Orthorhombic TaV2C2 from first principles

TaV2C2 was built from Cr3C2 (Cmcm) by replacing 66.7% of the Cr by V in an ordered pattern, then replacing Cr by Ta.

Method
Structure relaxed by r2SCAN in the program VASP. Relaxed separately: PBEsol (GPAW) and the machine-learned potential SevenNet-l3i5.

Computing times, on virtual CPUs of a shared Intel Xeon server
Method | k-points | One run
r2SCAN (VASP) | 11×11×5 | not given
PBEsol (GPAW) | 11×11×5 | 2.9 min on 8 CPUs
MS-B86bl (VASP) | 11×11×5 | not given
TPSS (VASP) | 11×11×5 | not given
SevenNet-l3i5 | n/a | 1.3 s on 1 CPU
One run is the wall time to compute the 10-atom cell from scratch, at fixed geometry with those k-points, plus any analysis of its bands, orbitals and charges, which differs between methods.

The formation energy's elemental references include diamond-cubic C. Optical values are for the mean permittivity over polarisations, from direct transitions, broadened by 0.1 eV or more, and lack excitons, local fields and phonons. They have a k-mesh of their own (16×16×8), which can leave them a few per cent off. Free electrons have Gaussian fillings of 0.2 eV here, and an assumed damping of 0.1 eV. In tests on known metals, the reflectance of orange or red light was typically 5 points off, but up to 30 in coloured ones such as copper and gold. In tests on known crystals, the index and extinction at 193 nm were typically 0.1 off, and at times 0.6. The density of states is a broadened average over interpolated bands, and can be 20% or more from the value at the Fermi level itself.

Structure
{"space_group": "Cmc21 (No. 36)", "abc_angstrom": [3.015, 9.731, 7.273], "angles": [90, 90, 90], "sites": [["C", "4a", 0, 0.0057, 0.4948], ["C", "4a", 0, 0.2684, 0.2525], ["V", "4a", 0, 0.0877, 0.7474], ["V", "4a", 0, 0.6376, 0.4335], ["Ta", "4a", 0, 0.6423, 0.0719]]}

Properties
Property | r2SCAN | PBEsol | SevenNet-l3i5
Formation energy (eV/atom) | −0.586 | −0.531 | −0.494
Volume per atom (Å³) | 10.67 | 10.51 | 10.71
Reflectance at 589 nm (%) | 56.8 | 51.4 | n/a
Refractive index at 589 nm | 3.25 | 3.10 | n/a
Extinction coefficient at 193 nm | 2.41 | 2.30 | n/a
Bulk modulus (GPa) | n/a | n/a | 275
Density of states at E_F (states/eV per atom) | 0.42 | 0.45 | n/a

It has no band gap in r2SCAN, and the states at the Fermi level are mainly V d.

Stability
At 0 K, SevenNet-l3i5 finds no imaginary vibration in a supercell of 80 atoms.